Computed properties of HfTiWC2 (R3m)

HfTiWC2 was modelled from HfVWC2 (R3m; itself made from Ta2VC2 by substitution) by replacing V by Ti.

Structure relaxed by r2SCAN in our DFT code. Also run on that structure: PBE+rVV10L (VASP). Relaxed separately: PBEsol (our DFT code) and the machine-learned potential MACE-MPA-0.

Computing times, on virtual CPUs of a shared Intel Xeon (Granite Rapids) server
Method | k-points | One run
r2SCAN (our DFT code) | 15×15×15 | 3.1 min on 2 CPUs
r2SCAN (GPAW) | 15×15×15 | not given
PBEsol (our DFT code) | 15×15×15 | 3.9 min on 1 CPU
PBE+rVV10L (VASP) | 15×15×15 | not given
r2SCAN+SOC (our DFT code) | 15×15×15 | 13 min on 2 CPUs
MACE-MPA-0 | n/a | under 1 s on 1 CPU
One run is the wall time to compute the 5-atom cell from scratch, at fixed geometry with those k-points, plus any analysis of its bands, orbitals and charges, which differs between methods.

The density of states is a broadened average over interpolated bands, and can be 20% or more from the value at the Fermi level itself. The formation energy's elemental references include diamond-cubic C.

data_HfTiWC2
_symmetry_space_group_name_H-M 'R3m'
_symmetry_Int_Tables_number 160
_cell_length_a 3.121
_cell_length_b 3.121
_cell_length_c 22.249
_cell_angle_alpha 90
_cell_angle_beta 90
_cell_angle_gamma 120
loop_
_atom_site_label
_atom_site_fract_x
_atom_site_fract_y
_atom_site_fract_z
C1 0 0 0.3916
C2 0 0 0.6112
Ti1 0 0 0.0014
Hf1 0 0 0.2204
W1 0 0 0.7754

Property | r2SCAN | PBEsol | MACE-MPA-0 | PBE+rVV10L
Formation energy (eV/atom) | −0.726 | −0.660 | −0.583 | n/a
Volume per atom (Å³) | 12.51 | 12.28 | 12.45 | n/a
Bulk modulus (GPa) | n/a | n/a | 230 | n/a
Density of states at E_F (states/eV per atom) | 0.25 | 0.33 | n/a | 0.32

It has no band gap in r2SCAN, and the states at the Fermi level are mainly W d and Ti d.

At 0 K, PBEsol finds no imaginary vibration in a supercell of 135 atoms.